Relaxed structures: ScFeCo2C

In ScFeCo2C, one Co atom in 12 was replaced by Al or Ni. All runs used one cell of 30 atoms, in which the atoms and the lattice relaxed.

ScFeCo2C (P4/mmm), spin-polarized, relaxed in PBEsol:
{"group": "P4/mmm", "cell": {"a": 3.759, "c": 3.778}, "sites": [["C", "1d", 0.5, 0.5, 0.5], ["Co", "2e", 0, 0.5, 0.5], ["Fe", "1c", 0.5, 0.5, 0], ["Sc", "1a", 0, 0, 0]]}

Al substituting for Co in ScFeCo2C (P4/mmm), 1 in 12, spin-polarized, relaxed in PBEsol:
{"group": "C2/m", "cell": {"a": 10.719, "b": 7.533, "c": 8.45, "beta": 108.04}, "sites": [["Al", "2b", 0, 0.5, 0], ["C", "2c", 0, 0, 0.5], ["C", "2d", 0, 0.5, 0.5], ["C", "4i", 0.1672, 0, 0.1672], ["C", "4i", 0.177, 0.5, 0.1772], ["Co", "2a", 0, 0, 0], ["Co", "4h", 0, 0.2506, 0.5], ["Co", "4i", 0.1657, 0, 0.6589], ["Co", "4i", 0.1668, 0.5, 0.6654], ["Co", "8j", 0.1605, 0.251, 0.162], ["Fe", "4i", 0.0808, 0.5, 0.329], ["Fe", "4i", 0.0832, 0, 0.3327], ["Fe", "4i", 0.2465, 0.5, 0.998], ["Sc", "4f", 0.25, 0.25, 0.5], ["Sc", "8j", 0.0887, 0.2398, 0.8263]]}

Al substituting for Co in ScFeCo2C (P4/mmm), 1 in 12, spin-polarized, relaxed in r2SCAN (doubtful):
{"group": "C2/m", "cell": {"a": 10.939, "b": 7.588, "c": 8.701, "beta": 108.3}, "sites": [["Al", "2b", 0, 0.5, 0], ["C", "2c", 0, 0, 0.5], ["C", "2d", 0, 0.5, 0.5], ["C", "4i", 0.1648, 0, 0.1647], ["C", "4i", 0.1782, 0.5, 0.176], ["Co", "2a", 0, 0, 0], ["Co", "4h", 0, 0.25, 0.5], ["Co", "4i", 0.1657, 0.5, 0.6667], ["Co", "4i", 0.166, 0, 0.6557], ["Co", "8j", 0.1605, 0.2522, 0.1625], ["Fe", "4i", 0.0764, 0.5, 0.3249], ["Fe", "4i", 0.0868, 0, 0.3346], ["Fe", "4i", 0.2391, 0.5, 0.9886], ["Sc", "4f", 0.25, 0.25, 0.5], ["Sc", "8j", 0.0883, 0.2324, 0.827]]}

Ni substituting for Co in ScFeCo2C (P4/mmm), 1 in 12, spin-polarized, relaxed in PBEsol:
{"group": "C2/m", "cell": {"a": 10.664, "b": 7.521, "c": 8.438, "beta": 108.58}, "sites": [["C", "2c", 0, 0, 0.5], ["C", "2d", 0, 0.5, 0.5], ["C", "4i", 0.1665, 0, 0.1666], ["C", "4i", 0.1673, 0.5, 0.1672], ["Co", "2a", 0, 0, 0], ["Co", "4h", 0, 0.2501, 0.5], ["Co", "4i", 0.166, 0.5, 0.6668], ["Co", "4i", 0.1662, 0, 0.6667], ["Co", "8j", 0.1693, 0.25, 0.1688], ["Fe", "4i", 0.0837, 0, 0.3333], ["Fe", "4i", 0.0839, 0.5, 0.3334], ["Fe", "4i", 0.2499, 0, 0.9999], ["Ni", "2b", 0, 0.5, 0], ["Sc", "4f", 0.25, 0.25, 0.5], ["Sc", "8j", 0.0831, 0.2482, 0.833]]}

Ni substituting for Co in ScFeCo2C (P4/mmm), 1 in 12, spin-polarized, relaxed in r2SCAN (doubtful):
{"group": "C2/m", "cell": {"a": 10.941, "b": 7.545, "c": 8.651, "beta": 108.69}, "sites": [["C", "2c", 0, 0, 0.5], ["C", "2d", 0, 0.5, 0.5], ["C", "4i", 0.1659, 0.5, 0.1657], ["C", "4i", 0.1667, 0, 0.1664], ["Co", "2a", 0, 0, 0], ["Co", "4h", 0, 0.2496, 0.5], ["Co", "4i", 0.1651, 0.5, 0.6676], ["Co", "4i", 0.1668, 0, 0.6668], ["Co", "8j", 0.1678, 0.2505, 0.1676], ["Fe", "4i", 0.0839, 0.5, 0.3338], ["Fe", "4i", 0.084, 0, 0.3332], ["Fe", "4i", 0.2499, 0, 0.0001], ["Ni", "2b", 0, 0.5, 0], ["Sc", "4f", 0.25, 0.25, 0.5], ["Sc", "8j", 0.0826, 0.2484, 0.8332]]}
